Relaxed structures: Ge3Si3N8

One point defect at a time was put into Ge3Si3N8: Si vacancy; Ge vacancy. The perfect cell has 28 atoms. Its lattice was held, and the atoms relaxed.

A neutral Si vacancy in Ge3Si3N8 (R3), 28-atom cell, spin-polarized, relaxed in PBEsol (VASP):
27
Lattice="4.6867 2.7059 -3.8368 -4.6867 2.7059 -3.8368 0 5.4117 3.8368" pbc="T T T"
N 0.017 5.449 -7.24
N 0.086 5.182 -4.597
Si -1.121 4.011 -4.353
Si 1.763 5.082 -4.311
Ge 1.192 9.47 -3.269
N -2.29 4.405 -3.102
N 2.177 3.98 -3.01
N 0.133 8.034 -2.978
Si -0.584 1.697 -2.394
N -2.246 1.751 -1.959
N 4.52 5.447 -2.043
N -2.06 9.202 -1.997
N -0.004 5.401 -1.695
Ge -1.784 5.059 -1.467
Ge 0.555 7.126 -1.471
Ge 1.24 4.078 -1.424
N 0.304 2.52 -1.193
N -2.705 6.615 -1.105
N 2.369 6.991 -1.094
N -0.377 7.898 -0.071
N -2.14 3.913 -0.038
N 2.269 4.3 0.035
Ge 0.574 1.786 0.468
Ge 2.931 7.737 0.498
Si -1.162 4.086 1.434
Si 1.672 5.054 1.449
N -0.051 5.458 1.36
